Relaxed structures: Hf2NbC3

In Hf2NbC3, one Nb atom in 4 was replaced by Sc, Ti or Zr. All runs used one cell of 24 atoms, in which the atoms and the lattice relaxed.

Hf2NbC3 (P-3m1), relaxed in BEEF-vdW (VASP):
{"group": "P-3m1", "cell": {"a": 3.245, "c": 7.951}, "sites": [["C", "1b", 0, 0, 0.5], ["C", "2d", "1/3", "2/3", 0.8394], ["Hf", "2d", "1/3", "2/3", 0.3309], ["Nb", "1a", 0, 0, 0]]}

Hf2NbC3 (P-3m1), relaxed in r2SCAN+rVV10+SOC (our DFT code):
{"group": "P-3m1", "cell": {"a": 3.232, "c": 7.924}, "sites": [["C", "1b", 0, 0, 0.5], ["C", "2d", "1/3", "2/3", 0.1609], ["Hf", "2d", "1/3", "2/3", 0.6688], ["Nb", "1a", 0, 0, 0]]}

Hf2NbC3 (P-3m1), relaxed in HSE06 (our DFT code):
{"group": "P-3m1", "cell": {"a": 3.232, "c": 7.928}, "sites": [["C", "1b", 0, 0, 0.5], ["C", "2d", "1/3", "2/3", 0.8407], ["Hf", "2d", "1/3", "2/3", 0.3308], ["Nb", "1a", 0, 0, 0]]}

Sc substituting for Nb in Hf2NbC3 (P-3m1), 1 in 4, relaxed in r2SCAN (our DFT code):
{"group": "P-3m1", "cell": {"a": 6.499, "c": 7.956}, "sites": [["C", "1b", 0, 0, 0.5], ["C", "2d", "1/3", "2/3", 0.1604], ["C", "3f", 0, 0.5, 0.5], ["C", "6i", 0.1699, 0.3397, 0.8375], ["Hf", "2d", "1/3", "2/3", 0.6664], ["Hf", "6i", 0.1665, 0.333, 0.3307], ["Nb", "3e", 0, 0.5, 0], ["Sc", "1a", 0, 0, 0]]}

Sc substituting for Nb in Hf2NbC3 (P-3m1), 1 in 4, relaxed in PBEsol (our DFT code):
{"group": "P-3m1", "cell": {"a": 6.451, "c": 7.898}, "sites": [["C", "1b", 0, 0, 0.5], ["C", "2d", "1/3", "2/3", 0.1602], ["C", "3f", 0, 0.5, 0.5], ["C", "6i", 0.1696, 0.3392, 0.838], ["Hf", "2d", "1/3", "2/3", 0.6666], ["Hf", "6i", 0.1665, 0.333, 0.3305], ["Nb", "3e", 0, 0.5, 0], ["Sc", "1a", 0, 0, 0]]}

Sc substituting for Nb in Hf2NbC3 (P-3m1), 1 in 4, relaxed in BEEF-vdW (VASP):
{"group": "P-3m1", "cell": {"a": 6.508, "c": 7.967}, "sites": [["C", "1b", 0, 0, 0.5], ["C", "2d", "1/3", "2/3", 0.1604], ["C", "3f", 0, 0.5, 0.5], ["C", "6i", 0.1697, 0.3393, 0.8378], ["Hf", "2d", "1/3", "2/3", 0.6667], ["Hf", "6i", 0.1665, 0.3331, 0.3306], ["Nb", "3e", 0, 0.5, 0], ["Sc", "1a", 0, 0, 0]]}

Sc substituting for Nb in Hf2NbC3 (P-3m1), 1 in 4, relaxed in r2SCAN+rVV10+SOC (our DFT code):
{"group": "P-3m1", "cell": {"a": 6.482, "c": 7.936}, "sites": [["C", "1b", 0, 0, 0.5], ["C", "2d", "1/3", "2/3", 0.1606], ["C", "3f", 0, 0.5, 0.5], ["C", "6i", 0.1698, 0.3396, 0.8374], ["Hf", "2d", "1/3", "2/3", 0.6663], ["Hf", "6i", 0.1665, 0.3329, 0.3308], ["Nb", "3e", 0, 0.5, 0], ["Sc", "1a", 0, 0, 0]]}

Sc substituting for Nb in Hf2NbC3 (P-3m1), 1 in 4, relaxed in HSE06 (our DFT code):
{"group": "P-3m1", "cell": {"a": 6.486, "c": 7.941}, "sites": [["C", "1b", 0, 0, 0.5], ["C", "2d", "1/3", "2/3", 0.1591], ["C", "3f", 0, 0.5, 0.5], ["C", "6i", 0.1701, 0.3403, 0.8388], ["Hf", "2d", "1/3", "2/3", 0.6667], ["Hf", "6i", 0.1665, 0.333, 0.3305], ["Nb", "3e", 0, 0.5, 0], ["Sc", "1a", 0, 0, 0]]}

Ti substituting for Nb in Hf2NbC3 (P-3m1), 1 in 4, relaxed in r2SCAN (our DFT code):
{"group": "P-3m1", "cell": {"a": 6.466, "c": 7.927}, "sites": [["C", "1b", 0, 0, 0.5], ["C", "2d", "1/3", "2/3", 0.1605], ["C", "3f", 0, 0.5, 0.5], ["C", "6i", 0.166, 0.3319, 0.8408], ["Hf", "2d", "1/3", "2/3", 0.668], ["Hf", "6i", 0.1663, 0.3325, 0.33], ["Nb", "3e", 0, 0.5, 0], ["Ti", "1a", 0, 0, 0]]}

Ti substituting for Nb in Hf2NbC3 (P-3m1), 1 in 4, relaxed in PBEsol (our DFT code):
{"group": "P-3m1", "cell": {"a": 6.42, "c": 7.872}, "sites": [["C", "1b", 0, 0, 0.5], ["C", "2d", "1/3", "2/3", 0.1602], ["C", "3f", 0, 0.5, 0.5], ["C", "6i", 0.1658, 0.3316, 0.8413], ["Hf", "2d", "1/3", "2/3", 0.6685], ["Hf", "6i", 0.1663, 0.3326, 0.3299], ["Nb", "3e", 0, 0.5, 0], ["Ti", "1a", 0, 0, 0]]}

Ti substituting for Nb in Hf2NbC3 (P-3m1), 1 in 4, relaxed in BEEF-vdW (VASP):
{"group": "P-3m1", "cell": {"a": 6.476, "c": 7.939}, "sites": [["C", "1b", 0, 0, 0.5], ["C", "2d", "1/3", "2/3", 0.1604], ["C", "3f", 0, 0.5, 0.5], ["C", "6i", 0.1659, 0.3318, 0.8411], ["Hf", "2d", "1/3", "2/3", 0.6684], ["Hf", "6i", 0.1663, 0.3326, 0.33], ["Nb", "3e", 0, 0.5, 0], ["Ti", "1a", 0, 0, 0]]}

Ti substituting for Nb in Hf2NbC3 (P-3m1), 1 in 4, relaxed in r2SCAN+rVV10+SOC (our DFT code):
{"group": "P-3m1", "cell": {"a": 6.449, "c": 7.909}, "sites": [["C", "1b", 0, 0, 0.5], ["C", "2d", "1/3", "2/3", 0.1607], ["C", "3f", 0, 0.5, 0.5], ["C", "6i", 0.1659, 0.3318, 0.8407], ["Hf", "2d", "1/3", "2/3", 0.668], ["Hf", "6i", 0.1663, 0.3325, 0.3302], ["Nb", "3e", 0, 0.5, 0], ["Ti", "1a", 0, 0, 0]]}

Ti substituting for Nb in Hf2NbC3 (P-3m1), 1 in 4, relaxed in HSE06 (our DFT code):
{"group": "P-3m1", "cell": {"a": 6.451, "c": 7.913}, "sites": [["C", "1b", 0, 0, 0.5], ["C", "2d", "1/3", "2/3", 0.1592], ["C", "3f", 0, 0.5, 0.5], ["C", "6i", 0.1659, 0.3319, 0.8423], ["Hf", "2d", "1/3", "2/3", 0.6682], ["Hf", "6i", 0.1663, 0.3326, 0.3298], ["Nb", "3e", 0, 0.5, 0], ["Ti", "1a", 0, 0, 0]]}

Zr substituting for Nb in Hf2NbC3 (P-3m1), 1 in 4, relaxed in r2SCAN (our DFT code):
{"group": "P-3m1", "cell": {"a": 6.507, "c": 7.975}, "sites": [["C", "1b", 0, 0, 0.5], ["C", "2d", "1/3", "2/3", 0.161], ["C", "3f", 0, 0.5, 0.5], ["C", "6i", 0.1696, 0.3391, 0.8369], ["Hf", "2d", "1/3", "2/3", 0.6667], ["Hf", "6i", 0.1669, 0.3339, 0.3318], ["Nb", "3e", 0, 0.5, 0], ["Zr", "1a", 0, 0, 0]]}

Zr substituting for Nb in Hf2NbC3 (P-3m1), 1 in 4, relaxed in PBEsol (our DFT code):
{"group": "P-3m1", "cell": {"a": 6.461, "c": 7.918}, "sites": [["C", "1b", 0, 0, 0.5], ["C", "2d", "1/3", "2/3", 0.1606], ["C", "3f", 0, 0.5, 0.5], ["C", "6i", 0.1696, 0.3391, 0.8373], ["Hf", "2d", "1/3", "2/3", 0.6667], ["Hf", "6i", 0.1669, 0.3338, 0.3316], ["Nb", "3e", 0, 0.5, 0], ["Zr", "1a", 0, 0, 0]]}

Zr substituting for Nb in Hf2NbC3 (P-3m1), 1 in 4, relaxed in BEEF-vdW (VASP):
{"group": "P-3m1", "cell": {"a": 6.516, "c": 7.986}, "sites": [["C", "1b", 0, 0, 0.5], ["C", "2d", "1/3", "2/3", 0.1609], ["C", "3f", 0, 0.5, 0.5], ["C", "6i", 0.1695, 0.339, 0.837], ["Hf", "2d", "1/3", "2/3", 0.6668], ["Hf", "6i", 0.1669, 0.3339, 0.3316], ["Nb", "3e", 0, 0.5, 0], ["Zr", "1a", 0, 0, 0]]}

Zr substituting for Nb in Hf2NbC3 (P-3m1), 1 in 4, relaxed in r2SCAN+rVV10+SOC (our DFT code):
{"group": "P-3m1", "cell": {"a": 6.491, "c": 7.957}, "sites": [["C", "1b", 0, 0, 0.5], ["C", "2d", "1/3", "2/3", 0.1611], ["C", "3f", 0, 0.5, 0.5], ["C", "6i", 0.1695, 0.3391, 0.8367], ["Hf", "2d", "1/3", "2/3", 0.6666], ["Hf", "6i", 0.1669, 0.3338, 0.3319], ["Nb", "3e", 0, 0.5, 0], ["Zr", "1a", 0, 0, 0]]}

Zr substituting for Nb in Hf2NbC3 (P-3m1), 1 in 4, relaxed in HSE06 (our DFT code):
{"group": "P-3m1", "cell": {"a": 6.493, "c": 7.961}, "sites": [["C", "1b", 0, 0, 0.5], ["C", "2d", "1/3", "2/3", 0.1596], ["C", "3f", 0, 0.5, 0.5], ["C", "6i", 0.1697, 0.3394, 0.8383], ["Hf", "2d", "1/3", "2/3", 0.6669], ["Hf", "6i", 0.1669, 0.3339, 0.3315], ["Nb", "3e", 0, 0.5, 0], ["Zr", "1a", 0, 0, 0]]}
